Relaxed structures: ZrNbCN

Biaxial strain was applied to ZrNbCN in the (001) plane. Positive strain is tensile. Indices refer to the conventional cell of the ordered crystal (P4/mmm). The atoms and the rest of the lattice relaxed, so that the only stress is the imposed one.

ZrNbCN (P4/mmm), -0.5% biaxial strain in the (001) plane, relaxed in PBEsol (Quantum ESPRESSO):
{"group": "P4/mmm", "cell": {"a": 3.19, "c": 4.484}, "sites": [["C", "1c", 0.5, 0.5, 0], ["N", "1b", 0, 0, 0.5], ["Nb", "1d", 0.5, 0.5, 0.5], ["Zr", "1a", 0, 0, 0]]}

ZrNbCN (P4/mmm), +0.5% biaxial strain in the (001) plane, relaxed in PBEsol (Quantum ESPRESSO):
{"group": "P4/mmm", "cell": {"a": 3.222, "c": 4.471}, "sites": [["C", "1c", 0.5, 0.5, 0], ["N", "1b", 0, 0, 0.5], ["Nb", "1d", 0.5, 0.5, 0.5], ["Zr", "1a", 0, 0, 0]]}

ZrNbCN (P4/mmm), +1% biaxial strain in the (001) plane, relaxed in PBEsol (Quantum ESPRESSO):
{"group": "P4/mmm", "cell": {"a": 3.238, "c": 4.465}, "sites": [["C", "1c", 0.5, 0.5, 0], ["N", "1b", 0, 0, 0.5], ["Nb", "1d", 0.5, 0.5, 0.5], ["Zr", "1a", 0, 0, 0]]}

ZrNbCN (P4/mmm), +1% biaxial strain in the (001) plane, other dimensions held, relaxed in PBEsol (Quantum ESPRESSO):
{"group": "P4/mmm", "cell": {"a": 3.238, "c": 4.478}, "sites": [["C", "1c", 0.5, 0.5, 0], ["N", "1b", 0, 0, 0.5], ["Nb", "1d", 0.5, 0.5, 0.5], ["Zr", "1a", 0, 0, 0]]}
